MoRh2Cu (Pmmm)

MoRh2Cu was derived from MoPt2Cu (Pmmm) by replacing Pt by Rh.

Structure relaxed by r2SCAN in our DFT code. Relaxed separately: the hybrid HSE06 (our DFT code) and PBEsol (our DFT code).

Computing times, on virtual CPUs of a shared AMD EPYC server
Method | k-points | One run
r2SCAN (our DFT code) | 15×11×8 | 63 s on 1 CPU
r2SCAN (VASP) | 15×11×8 | not given
PBEsol (our DFT code) | 15×11×8 | 49 s on 1 CPU
mBEEF (VASP) | 15×11×8 | not given
r2SCAN+SOC (our DFT code) | 15×11×8 | 54 s on 2 CPUs
HISS (our DFT code) | 12×9×7 | 39 s on 4 CPUs
HSE06 (our DFT code) | 12×9×7 | 39 s on 4 CPUs
One run is the wall time to compute the 4-atom cell from scratch, at fixed geometry with those k-points, plus any analysis of its bands, orbitals and charges, which differs between methods.

The plasma energy is the unscreened one, from the bands' slopes on the Fermi surface, which was sampled on a fine grid of its own, and not on the k-mesh. It is not the plasmon's energy, which is shifted by transitions between bands. Among metals that have been measured, Drude fits to optical data mostly come within 10% of such values for simple and noble metals. They are up to about 40% lower for transition metals and their compounds, and lower still for strongly correlated ones. The mean over directions is a root mean square. The product ρλ of resistivity and mean free path follows from the Fermi surface alone, which was sampled on a fine grid of its own, and not on the k-mesh. It assumes one mean free path λ for all electrons, and gives neither ρ nor λ by itself. The smaller it is, the less resistivity a thin film's or wire's surfaces add. As a guide to real films it is rough: among metals that have been measured, fits to resistivity against thickness match it for some, and are larger for most, at times tenfold. The mean over directions is a harmonic one. HSE06 tends to make a metal's bands too wide and its moments too large, so a GGA is often nearer to measurement.

Orthorhombic, Pmmm (No. 47), with a = 2.746 Å, b = 3.633 Å, c = 5.469 Å
Cu 1c (0, 0, 1/2)
Mo 1a (0, 0, 0)
Rh 2t (1/2, 1/2, 0.257)

Property | r2SCAN | HSE06 | PBEsol
Formation energy (eV/atom) | −0.125 | −0.157 | −0.119
Volume per atom (Å³) | 13.64 | 13.52 | 13.44
Drude plasma energy (mean over directions), in eV | 6.33 | n/a | 6.23
Resistivity times mean free path, ρλ (mean over directions), in 10⁻¹⁶ Ω m² | 7.70 | n/a | 7.56

It has no band gap in r2SCAN, and the states at the Fermi level are mainly Rh d and Mo d. It has none in HISS or HSE06 either.

At 0 K, PBEsol finds no imaginary vibration in a supercell of 160 atoms.